Relaxed structures: Cu2ZnSnO4

Biaxial strain was applied to Cu2ZnSnO4 in the (0001) plane. Positive strain is tensile. Indices refer to the conventional cell of the ordered crystal (P-3m1). The atoms and the rest of the lattice relaxed, so that the only stress is the imposed one.

Cu2ZnSnO4 (P-3m1), -0.8% biaxial strain in the (0001) plane, spin-polarized, relaxed in PBEsol (VASP):
{"group": "P-3m1", "cell": {"a": 3.221, "c": 11.505}, "sites": [["Cu", "2d", "1/3", "2/3", 0.2393], ["O", "2d", "1/3", "2/3", 0.0861], ["O", "2d", "1/3", "2/3", 0.4024], ["Sn", "1b", 0, 0, 0.5], ["Zn", "1a", 0, 0, 0]]}

Cu2ZnSnO4 (P-3m1), -1.6% biaxial strain in the (0001) plane, spin-polarized, relaxed in PBEsol (VASP):
{"group": "P-3m1", "cell": {"a": 3.195, "c": 11.57}, "sites": [["Cu", "2d", "1/3", "2/3", 0.239], ["O", "2d", "1/3", "2/3", 0.0865], ["O", "2d", "1/3", "2/3", 0.4014], ["Sn", "1b", 0, 0, 0.5], ["Zn", "1a", 0, 0, 0]]}

Cu2ZnSnO4 (P-3m1), -2.4% biaxial strain in the (0001) plane, spin-polarized, relaxed in PBEsol (VASP):
{"group": "P-3m1", "cell": {"a": 3.169, "c": 11.634}, "sites": [["Cu", "2d", "1/3", "2/3", 0.2387], ["O", "2d", "1/3", "2/3", 0.087], ["O", "2d", "1/3", "2/3", 0.4005], ["Sn", "1b", 0, 0, 0.5], ["Zn", "1a", 0, 0, 0]]}

Cu2ZnSnO4 (P-3m1), -2.4% biaxial strain in the (0001) plane, other dimensions held, spin-polarized, relaxed in PBEsol (VASP):
{"group": "P-3m1", "cell": {"a": 3.169, "c": 11.441}, "sites": [["Cu", "2d", "1/3", "2/3", 0.239], ["O", "2d", "1/3", "2/3", 0.0859], ["O", "2d", "1/3", "2/3", 0.4015], ["Sn", "1b", 0, 0, 0.5], ["Zn", "1a", 0, 0, 0]]}
